Monoclinic BaSr2CaIr4 from first principles

This crystal was derived from BaIr (R-3m) by relaxing it anew from a structure of space group Pnma, then replacing 50% of the Ba by Sr in an ordered pattern, then making a 1 + 1 superlattice of Ba and Ca (001) planes (on the ordered crystal's own axes).

How was it computed?
The geometry is from r2SCAN (VASP, 520 eV cutoff) under symmetry constraints. Values from PBEsol (VASP) and the machine-learned potential PET-OMAD-S follow a separate relaxation.

Computing times, on virtual CPUs of a shared Intel Xeon server
Method | k-points | One run
r2SCAN (VASP) | 9×7×5 | not given
r2SCAN (GPAW) | 9×7×5 | 6.5 min on 8 CPUs
PBEsol (VASP) | 9×7×5 | not given
mBEEF (VASP) | 9×7×5 | not given
LAK (VASP) | 9×7×5 | not given
PET-OMAD-S | n/a | under 1 s on 1 CPU
One run is the wall time to compute the 8-atom cell from scratch, at fixed geometry with those k-points, plus any analysis of its bands, orbitals and charges, which differs between methods.

The density of states is a broadened average over interpolated bands, and can be 20% or more from the value at the Fermi level itself. The k-mesh alone can make changes of about 3% in the density of states, so its trend here is hardly resolved.

Where are the atoms?
data_BaSr2CaIr4
_symmetry_space_group_name_H-M 'Pm'
_symmetry_Int_Tables_number 6
_cell_length_a 5.651
_cell_length_b 4.556
_cell_length_c 8.641
_cell_angle_alpha 90
_cell_angle_beta 91.7
_cell_angle_gamma 90
loop_
_atom_site_label
_atom_site_fract_x
_atom_site_fract_y
_atom_site_fract_z
Sr1 0.9258 0 0.1691
Ca1 0.0813 0.5 0.8185
Ba1 0.4287 0.5 0.3257
Sr2 0.5811 0 0.6847
Ir1 0.4331 0 0.0142
Ir2 0.5534 0.5 0.9723
Ir3 0.9384 0.5 0.4889
Ir4 0.0581 0 0.5266

What does the calculation predict?
Property | r2SCAN | PBEsol | PET-OMAD-S
Formation energy (eV/atom) | −0.337 | −0.168 | −0.157
Volume per atom (Å³) | 27.80 | 26.93 | 27.00
Bulk modulus (GPa) | n/a | n/a | 65
Density of states within 0.4 eV of E_F (states/eV per atom) | 0.50 | 0.57 | n/a

It has no band gap in r2SCAN, and the states at the Fermi level are mainly Ir d.

What is known of its stability?
At 0 K, PET-OMAD-S finds no imaginary vibration in a supercell of 64 atoms.